Relaxed structures: SrAl2ZrO6

Hydrostatic pressure was applied to SrAl2ZrO6. The atoms and the lattice relaxed at each pressure.

SrAl2ZrO6 (P4/mmm), unstable to distortion according to a learned potential, relaxed in r2SCAN+D3(BJ):
{"group": "P4/mmm", "cell": {"a": 3.672, "c": 7.351}, "sites": [["Al", "2g", 0, 0, 0.2531], ["O", "1a", 0, 0, 0], ["O", "1b", 0, 0, 0.5], ["O", "4i", 0, 0.5, 0.2811], ["Sr", "1c", 0.5, 0.5, 0], ["Zr", "1d", 0.5, 0.5, 0.5]]}

SrAl2ZrO6 (P4/mmm), at 2 GPa, relaxed in r2SCAN:
{"group": "P4/mmm", "cell": {"a": 3.672, "c": 7.352}, "sites": [["Al", "2g", 0, 0, 0.2532], ["O", "1a", 0, 0, 0], ["O", "1b", 0, 0, 0.5], ["O", "4i", 0, 0.5, 0.2811], ["Sr", "1c", 0.5, 0.5, 0], ["Zr", "1d", 0.5, 0.5, 0.5]]}

SrAl2ZrO6 (P4/mmm), at 2 GPa, relaxed in PBEsol:
{"group": "P4/mmm", "cell": {"a": 3.665, "c": 7.348}, "sites": [["Al", "2g", 0, 0, 0.2529], ["O", "1a", 0, 0, 0], ["O", "1b", 0, 0, 0.5], ["O", "4i", 0, 0.5, 0.2816], ["Sr", "1c", 0.5, 0.5, 0], ["Zr", "1d", 0.5, 0.5, 0.5]]}

SrAl2ZrO6 (P4/mmm), at 2 GPa, relaxed in r2SCAN+D3(BJ):
{"group": "P4/mmm", "cell": {"a": 3.661, "c": 7.328}, "sites": [["Al", "2g", 0, 0, 0.2528], ["O", "1a", 0, 0, 0], ["O", "1b", 0, 0, 0.5], ["O", "4i", 0, 0.5, 0.2808], ["Sr", "1c", 0.5, 0.5, 0], ["Zr", "1d", 0.5, 0.5, 0.5]]}

SrAl2ZrO6 (P4/mmm), at 4 GPa, relaxed in r2SCAN:
{"group": "P4/mmm", "cell": {"a": 3.662, "c": 7.33}, "sites": [["Al", "2g", 0, 0, 0.2529], ["O", "1a", 0, 0, 0], ["O", "1b", 0, 0, 0.5], ["O", "4i", 0, 0.5, 0.2808], ["Sr", "1c", 0.5, 0.5, 0], ["Zr", "1d", 0.5, 0.5, 0.5]]}

SrAl2ZrO6 (P4/mmm), at 4 GPa, relaxed in PBEsol:
{"group": "P4/mmm", "cell": {"a": 3.654, "c": 7.324}, "sites": [["Al", "2g", 0, 0, 0.2525], ["O", "1a", 0, 0, 0], ["O", "1b", 0, 0, 0.5], ["O", "4i", 0, 0.5, 0.2813], ["Sr", "1c", 0.5, 0.5, 0], ["Zr", "1d", 0.5, 0.5, 0.5]]}

SrAl2ZrO6 (P4/mmm), at 4 GPa, relaxed in r2SCAN+D3(BJ):
{"group": "P4/mmm", "cell": {"a": 3.65, "c": 7.306}, "sites": [["Al", "2g", 0, 0, 0.2525], ["O", "1a", 0, 0, 0], ["O", "1b", 0, 0, 0.5], ["O", "4i", 0, 0.5, 0.2805], ["Sr", "1c", 0.5, 0.5, 0], ["Zr", "1d", 0.5, 0.5, 0.5]]}

SrAl2ZrO6 (P4/mmm), at 6 GPa, relaxed in r2SCAN:
{"group": "P4/mmm", "cell": {"a": 3.652, "c": 7.308}, "sites": [["Al", "2g", 0, 0, 0.2526], ["O", "1a", 0, 0, 0], ["O", "1b", 0, 0, 0.5], ["O", "4i", 0, 0.5, 0.2806], ["Sr", "1c", 0.5, 0.5, 0], ["Zr", "1d", 0.5, 0.5, 0.5]]}

SrAl2ZrO6 (P4/mmm), at 6 GPa, relaxed in r2SCAN+D3(BJ):
{"group": "P4/mmm", "cell": {"a": 3.64, "c": 7.285}, "sites": [["Al", "2g", 0, 0, 0.2523], ["O", "1a", 0, 0, 0], ["O", "1b", 0, 0, 0.5], ["O", "4i", 0, 0.5, 0.2803], ["Sr", "1c", 0.5, 0.5, 0], ["Zr", "1d", 0.5, 0.5, 0.5]]}
